Relaxed structures: K2NaYb3S6

In K2NaYb3S6, every Na atom was replaced by Li, Rb or Ag. Each began in the structure of K2NaYb3S6, and the atoms and the lattice relaxed within its symmetry.

K2NaYb3S6 (C2/m), relaxed in r2SCAN (doubtful):
{"group": "C2/m", "cell": {"a": 6.908, "b": 11.963, "c": 7.447, "beta": 108.01}, "sites": [["K", "4g", 0, 0.3334, 0], ["Na", "2a", 0, 0, 0], ["S", "4i", 0.2296, 0, 0.7069], ["S", "8j", 0.2385, 0.3362, 0.7067], ["Yb", "2d", 0, 0.5, 0.5], ["Yb", "4h", 0, 0.1674, 0.5]]}

K2NaYb3S6 (C2/m), relaxed in PBEsol:
{"group": "C2/m", "cell": {"a": 6.814, "b": 11.801, "c": 7.407, "beta": 107.87}, "sites": [["K", "4g", 0, 0.3335, 0], ["Na", "2a", 0, 0, 0], ["S", "4i", 0.23, 0, 0.707], ["S", "8j", 0.2386, 0.3361, 0.7074], ["Yb", "2d", 0, 0.5, 0.5], ["Yb", "4h", 0, 0.1676, 0.5]]}

K2NaYb3S6 (C2/m), relaxed in HSE06:
{"group": "C2/m", "cell": {"a": 7.071, "b": 12.246, "c": 7.328, "beta": 108.8}, "sites": [["K", "4g", 0, 0.3334, 0], ["Na", "2a", 0, 0, 0], ["S", "4i", 0.2288, 0, 0.7031], ["S", "8j", 0.2375, 0.3361, 0.7039], ["Yb", "2d", 0, 0.5, 0.5], ["Yb", "4h", 0, 0.1675, 0.5]]}

K2NaYb3S6 (C2/m), relaxed in HSE12:
{"group": "C2/m", "cell": {"a": 7.075, "b": 12.253, "c": 7.313, "beta": 108.85}, "sites": [["K", "4g", 0, 0.3334, 0], ["Na", "2a", 0, 0, 0], ["S", "4i", 0.2289, 0, 0.7031], ["S", "8j", 0.2375, 0.3361, 0.704], ["Yb", "2d", 0, 0.5, 0.5], ["Yb", "4h", 0, 0.1675, 0.5]]}

K2LiYb3S6 (C2/m), unstable to distortion according to a learned potential, relaxed in PBEsol:
{"group": "C2/m", "cell": {"a": 6.793, "b": 11.761, "c": 7.297, "beta": 108.09}, "sites": [["K", "4g", 0, 0.3337, 0], ["Li", "2a", 0, 0, 0], ["S", "4i", 0.2267, 0, 0.7115], ["S", "8j", 0.2424, 0.3383, 0.712], ["Yb", "2d", 0, 0.5, 0.5], ["Yb", "4h", 0, 0.1683, 0.5]]}

K2LiYb3S6 (C2/m), unstable to distortion according to a learned potential, relaxed in HSE06:
{"group": "C2/m", "cell": {"a": 7.055, "b": 12.215, "c": 7.216, "beta": 109.11}, "sites": [["K", "4g", 0, 0.3335, 0], ["Li", "2a", 0, 0, 0], ["S", "4i", 0.2262, 0, 0.7072], ["S", "8j", 0.2411, 0.3381, 0.7084], ["Yb", "2d", 0, 0.5, 0.5], ["Yb", "4h", 0, 0.168, 0.5]]}

K2LiYb3S6 (C2/m), unstable to distortion according to a learned potential, relaxed in HSE12:
{"group": "C2/m", "cell": {"a": 7.059, "b": 12.222, "c": 7.2, "beta": 109.2}, "sites": [["K", "4g", 0, 0.3335, 0], ["Li", "2a", 0, 0, 0], ["S", "4i", 0.2262, 0, 0.7068], ["S", "8j", 0.2413, 0.3381, 0.7085], ["Yb", "2d", 0, 0.5, 0.5], ["Yb", "4h", 0, 0.1682, 0.5]]}

RbK2Yb3S6 (C2/m), relaxed in PBEsol:
{"group": "C2/m", "cell": {"a": 6.864, "b": 11.889, "c": 7.692, "beta": 107.31}, "sites": [["K", "4g", 0, 0.3332, 0], ["Rb", "2a", 0, 0, 0], ["S", "4i", 0.2353, 0, 0.6973], ["S", "8j", 0.2309, 0.3319, 0.6971], ["Yb", "2d", 0, 0.5, 0.5], ["Yb", "4h", 0, 0.1662, 0.5]]}

RbK2Yb3S6 (C2/m), relaxed in HSE06:
{"group": "C2/m", "cell": {"a": 7.122, "b": 12.336, "c": 7.636, "beta": 108.13}, "sites": [["K", "4g", 0, 0.3333, 0], ["Rb", "2a", 0, 0, 0], ["S", "4i", 0.2339, 0, 0.6933], ["S", "8j", 0.2296, 0.3319, 0.6928], ["Yb", "2d", 0, 0.5, 0.5], ["Yb", "4h", 0, 0.1662, 0.5]]}

RbK2Yb3S6 (C2/m), relaxed in HSE12:
{"group": "C2/m", "cell": {"a": 7.124, "b": 12.339, "c": 7.622, "beta": 108.17}, "sites": [["K", "4g", 0, 0.3334, 0], ["Rb", "2a", 0, 0, 0], ["S", "4i", 0.2339, 0, 0.6933], ["S", "8j", 0.2296, 0.332, 0.6928], ["Yb", "2d", 0, 0.5, 0.5], ["Yb", "4h", 0, 0.1662, 0.5]]}

K2AgYb3S6 (C2/m), unstable to distortion according to a learned potential, relaxed in PBEsol:
{"group": "C2/m", "cell": {"a": 6.811, "b": 11.781, "c": 7.158, "beta": 108.07}, "sites": [["Ag", "2a", 0, 0, 0], ["K", "4g", 0, 0.3332, 0], ["S", "4i", 0.2216, 0, 0.7186], ["S", "8j", 0.2437, 0.3398, 0.7149], ["Yb", "2d", 0, 0.5, 0.5], ["Yb", "4h", 0, 0.1682, 0.5]]}

K2AgYb3S6 (C2/m), unstable to distortion according to a learned potential, relaxed in HSE06:
{"group": "C2/m", "cell": {"a": 7.064, "b": 12.232, "c": 7.144, "beta": 108.88}, "sites": [["Ag", "2a", 0, 0, 0], ["K", "4g", 0, 0.333, 0], ["S", "4i", 0.2236, 0, 0.7128], ["S", "8j", 0.2405, 0.3384, 0.7091], ["Yb", "2d", 0, 0.5, 0.5], ["Yb", "4h", 0, 0.1672, 0.5]]}

K2AgYb3S6 (C2/m), unstable to distortion according to a learned potential, relaxed in HSE12:
{"group": "C2/m", "cell": {"a": 7.07, "b": 12.236, "c": 7.139, "beta": 109.08}, "sites": [["Ag", "2a", 0, 0, 0], ["K", "4g", 0, 0.3332, 0], ["S", "4i", 0.2246, 0, 0.7113], ["S", "8j", 0.241, 0.3383, 0.7092], ["Yb", "2d", 0, 0.5, 0.5], ["Yb", "4h", 0, 0.1673, 0.5]]}
